Ag2CoP2O7 (C2/c)

The starting structure is that of Ag2PdP2O7 (C2/c), with Pd replaced by Co.

VASP relaxed the atoms and the lattice in PBE+U, with PBE PAW potentials (O, P, Co, Ag), a 520 eV cutoff, Gaussian smearing of 0.05 eV, U = 3.32 eV on Co d and 5×5×3 k-points along the computed cell's own vectors. r2SCAN was run once at that geometry, with no U, from the same starting spins. The spins are collinear and spin–orbit coupling is left out, so no moment has an orbital part. An atom's moment is the part within a sphere round it, so the atoms' moments needn't add up to the cell's. In a test, such moments on V to Ni lay typically 0.2 to 0.4 μB from measured ordered moments. In a test, a search of spin orders like the one below ended with antiparallel spins for three in four known antiferromagnets, and with parallel ones for seven in eight ferromagnets.

Computing times, on virtual CPUs of a shared Intel Xeon server
Method | k-points | Work | Runs | Total CPU time
PBE+U (VASP) | 5×5×3 | 1 cell of 24 atoms, relaxed | 5 | 15 h
r2SCAN (VASP) | 5×5×3 | 1 cell of 24 atoms, fixed geometry | 1 | 3.1 h
A total includes any relaxation, mostly from another method's geometry, and further runs for band edges, spin states, other properties or references, whose cells and meshes can differ.

The atoms moved far, or the cell changed much in shape, as it relaxed. So its bonds may not be those of the starting structure. The PBE+U formation energy is against the pure elements, each relaxed by the same method but with no U on Co. It includes the fitted corrections of Wang et al. (2021) that the Materials Project uses: −0.687 eV for each O and −1.638 eV for each Co. In a test on known compounds, such values lay typically 0.05 eV per atom from measured enthalpies, and over 0.18 in one case of ten. It doesn't show whether the crystal is stable against other compounds.

The crystal is monoclinic (C2/c). Its 24-atom cell in fractional coordinates:
a, b, c = 9.663, 9.663, 9.122 Å; α, β, γ = 123.95°, 123.95°, 30.31°
O 0.2691 0.4013 0.5623
O 0.5987 0.7309 0.9377
O 0.7309 0.5987 0.4377
O 0.4013 0.2691 0.0623
O 0.4884 0.5116 0.75
O 0.5116 0.4884 0.25
O 0.7373 0.0767 0.7736
O 0.9233 0.2627 0.7264
O 0.2627 0.9233 0.2264
O 0.0767 0.7373 0.2736
O 0.2916 0.902 0.5107
O 0.098 0.7084 0.9893
O 0.7084 0.098 0.4893
O 0.902 0.2916 0.0107
P 0.7402 0.4488 0.862
P 0.5512 0.2598 0.638
P 0.2598 0.5512 0.138
P 0.4488 0.7402 0.362
Co 0 0 0
Co 0 0 0.5
Ag 0.3521 0.0878 0.7875
Ag 0.9122 0.6479 0.7125
Ag 0.6479 0.9122 0.2125
Ag 0.0878 0.3521 0.2875

Spin moments in μB, in the same order of atoms:
PBE+U: 0.00 0.00 0.00 0.00 0.00 0.00 0.04 −0.04 0.04 −0.04 −0.04 0.04 −0.04 0.04 0.00 0.00 0.00 0.00 2.74 −2.74 0.00 0.00 0.00 0.00
r2SCAN: 0.00 0.00 0.00 0.00 0.00 0.00 0.05 −0.05 0.05 −0.05 −0.05 0.05 −0.05 0.05 0.00 0.00 0.00 0.00 2.70 −2.70 0.00 0.00 0.00 0.00

Net spin moment of the 24-atom cell: PBE+U gives 0.00 μB, r2SCAN gives 0.00 μB
Formation energy: PBE+U gives −1.921 eV/atom
Volume: PBE+U gives 14.61 Å³ per atom

In PBE+U the state given has antiparallel spins that cancel, and a gap at the computed k-points. Its spins started with sizes of 4 μB on Co. The crystal was first relaxed from a start with parallel spins, and one other pattern of signs was then tried at that geometry. That lay 4 meV per atom of Co below the first state, so it was relaxed in its turn and is the one given. The first had parallel spins, with a net moment of 6.00 μB for this cell. So small a difference leaves the true order open. The relaxation kept the symmetry of the atoms and their starting spins. Any distortions of under 0.02 Å were then averaged out.